MgFePdPt (Pmma)

This crystal was derived from MgFePt2 (Pmmm) by making a 2 + 2 superlattice of Pt and Pd (100) planes ({100} on the underlying tetragonal axes), then rearranging the Pd and Pt atoms into a pattern of space group Pmma.

We optimised the atoms and lattice with plane-wave r2SCAN in VASP, keeping the symmetry. For comparison we relaxed it with PBEsol (VASP).

Computing times, on virtual CPUs of a shared AMD EPYC server
Method | k-points | One run
r2SCAN (VASP) | 9×6×3 | not given
PBEsol (VASP) | 9×6×3 | not given
TM (VASP) | 9×6×3 | not given
PBEsol+DMFT (w2dynamics) | 10×6×4 | 18 min on 16 CPUs
One run is the wall time to compute the 16-atom cell from scratch, at fixed geometry with those k-points, plus any analysis of its bands, orbitals and charges, which differs between methods. DMFT's k-points and times are for primitive cells, which can have fewer atoms, and one run covers its bands and all the iterations of its loop.

r2SCAN tends to overstate a metal's moments. Bulk MgFePdPt (Pmma order with 75% unlike pairs) was computed with parallel spins. At its relaxed geometry under PBEsol, the lower of two antiparallel starts ends about 60 meV per magnetic atom higher, and no other order was tried. The k-mesh alone can make changes of about 3% in the density of states, so its trend here is hardly resolved.

The crystal is orthorhombic (Pmma). Its primitive cell in POSCAR format:
MgFePdPt
1.0
3.5395 0 0
0 5.8251 0
0 0 11.4265
Mg Fe Pd Pt
4 4 4 4
Direct
0 0 0.9999
0 0.0057 0.2499
0 0 0.4999
0 0.9943 0.7499
0 0.5 0.9999
0 0.5005 0.2499
0 0.5 0.4999
0 0.4995 0.7499
0.5 0.7471 0.1254
0.5 0.7471 0.3744
0.5 0.2529 0.6254
0.5 0.2529 0.8744
0.5 0.7342 0.6244
0.5 0.7342 0.8754
0.5 0.2658 0.1244
0.5 0.2658 0.3754

Property | r2SCAN | PBEsol
Formation energy (eV/atom) | −0.487 | −0.379
Spin moment per atom (μB) | 0.93 | 0.87
Volume per atom (Å³) | 14.72 | 14.40

It has no band gap in r2SCAN. The force field EAM has no result, as it relaxes the crystal to another structure. Dynamical mean-field theory (PBEsol+DMFT in w2dynamics; U = 6.6 eV and J = 0.82 eV on Fe d; U = 5.1 eV and J = 0.7 eV on Pd d) describes the paramagnet at 600 K. Such results depend on U and J. The paramagnet is a metal whose carriers scatter strongly off the large moments of Fe, so no mass enhancement is given. It has unscreened d moments of up to 2.8 μB.

At 0 K, the machine-learned potential PET-OMat-S finds it unstable, with imaginary vibration in a supercell of 64 atoms (down to 28i cm⁻¹). In r2SCAN another ordering, of space group Pmma, lies 5 meV/atom lower.